Relaxed structures: HfTi2Al4

In HfTi2Al4, every Hf atom was replaced by Sc, Zr or Ta. Each began in the structure of HfTi2Al4, and the atoms and the lattice relaxed within its symmetry.

HfTi2Al4 (I4/mmm), relaxed in optB88-vdW (VASP):
{"group": "I4/mmm", "cell": {"a": 6.673, "c": 5.364}, "sites": [["Al", "8h", 0.1963, 0.1963, 0.5], ["Hf", "2a", 0, 0, 0], ["Ti", "4d", 0, 0.5, 0.25]]}

HfTi2Al4 (I4/mmm), relaxed in r2SCAN+rVV10 (VASP):
{"group": "I4/mmm", "cell": {"a": 6.648, "c": 5.333}, "sites": [["Al", "8h", 0.1954, 0.1954, 0.5], ["Hf", "2a", 0, 0, 0], ["Ti", "4d", 0, 0.5, 0.25]]}

HfTi2Al4 (I4/mmm), relaxed in TM (VASP):
{"group": "I4/mmm", "cell": {"a": 6.633, "c": 5.327}, "sites": [["Al", "8h", 0.1955, 0.1955, 0.5], ["Hf", "2a", 0, 0, 0], ["Ti", "4d", 0, 0.5, 0.25]]}

ScTi2Al4 (I4/mmm), relaxed in optB88-vdW (VASP):
{"group": "I4/mmm", "cell": {"a": 6.742, "c": 5.398}, "sites": [["Al", "8h", 0.1992, 0.1992, 0.5], ["Sc", "2a", 0, 0, 0], ["Ti", "4d", 0, 0.5, 0.25]]}

ScTi2Al4 (I4/mmm), relaxed in r2SCAN+rVV10 (VASP):
{"group": "I4/mmm", "cell": {"a": 6.719, "c": 5.383}, "sites": [["Al", "8h", 0.198, 0.198, 0.5], ["Sc", "2a", 0, 0, 0], ["Ti", "4d", 0, 0.5, 0.25]]}

ScTi2Al4 (I4/mmm), relaxed in TM (VASP):
{"group": "I4/mmm", "cell": {"a": 6.696, "c": 5.376}, "sites": [["Al", "8h", 0.198, 0.198, 0.5], ["Sc", "2a", 0, 0, 0], ["Ti", "4d", 0, 0.5, 0.25]]}

ZrTi2Al4 (I4/mmm), relaxed in PBEsol (our DFT code):
{"group": "I4/mmm", "cell": {"a": 6.662, "c": 5.33}, "sites": [["Al", "8h", 0.1962, 0.1962, 0.5], ["Ti", "4d", 0, 0.5, 0.25], ["Zr", "2a", 0, 0, 0]]}

ZrTi2Al4 (I4/mmm), relaxed in optB88-vdW (VASP):
{"group": "I4/mmm", "cell": {"a": 6.7, "c": 5.383}, "sites": [["Al", "8h", 0.1962, 0.1962, 0.5], ["Ti", "4d", 0, 0.5, 0.25], ["Zr", "2a", 0, 0, 0]]}

ZrTi2Al4 (I4/mmm), relaxed in r2SCAN+rVV10 (VASP):
{"group": "I4/mmm", "cell": {"a": 6.677, "c": 5.358}, "sites": [["Al", "8h", 0.1952, 0.1952, 0.5], ["Ti", "4d", 0, 0.5, 0.25], ["Zr", "2a", 0, 0, 0]]}

ZrTi2Al4 (I4/mmm), relaxed in TM (VASP):
{"group": "I4/mmm", "cell": {"a": 6.662, "c": 5.349}, "sites": [["Al", "8h", 0.1953, 0.1953, 0.5], ["Ti", "4d", 0, 0.5, 0.25], ["Zr", "2a", 0, 0, 0]]}

ZrTi2Al4 (I4/mmm), relaxed in HSE06 (our DFT code):
{"group": "I4/mmm", "cell": {"a": 6.658, "c": 5.4}, "sites": [["Al", "8h", 0.1961, 0.1961, 0.5], ["Ti", "4d", 0, 0.5, 0.25], ["Zr", "2a", 0, 0, 0]]}

TaTi2Al4 (I4/mmm), relaxed in optB88-vdW (VASP):
{"group": "I4/mmm", "cell": {"a": 6.569, "c": 5.299}, "sites": [["Al", "8h", 0.1975, 0.1975, 0.5], ["Ta", "2a", 0, 0, 0], ["Ti", "4d", 0, 0.5, 0.25]]}

TaTi2Al4 (I4/mmm), relaxed in r2SCAN+rVV10 (VASP):
{"group": "I4/mmm", "cell": {"a": 6.543, "c": 5.264}, "sites": [["Al", "8h", 0.1964, 0.1964, 0.5], ["Ta", "2a", 0, 0, 0], ["Ti", "4d", 0, 0.5, 0.25]]}

TaTi2Al4 (I4/mmm), relaxed in TM (VASP):
{"group": "I4/mmm", "cell": {"a": 6.531, "c": 5.255}, "sites": [["Al", "8h", 0.1965, 0.1965, 0.5], ["Ta", "2a", 0, 0, 0], ["Ti", "4d", 0, 0.5, 0.25]]}

TaTi2Al4 (I4/mmm), relaxed in HSE06 (our DFT code):
{"group": "I4/mmm", "cell": {"a": 6.513, "c": 5.327}, "sites": [["Al", "8h", 0.1969, 0.1969, 0.5], ["Ta", "2a", 0, 0, 0], ["Ti", "4d", 0, 0.5, 0.25]]}
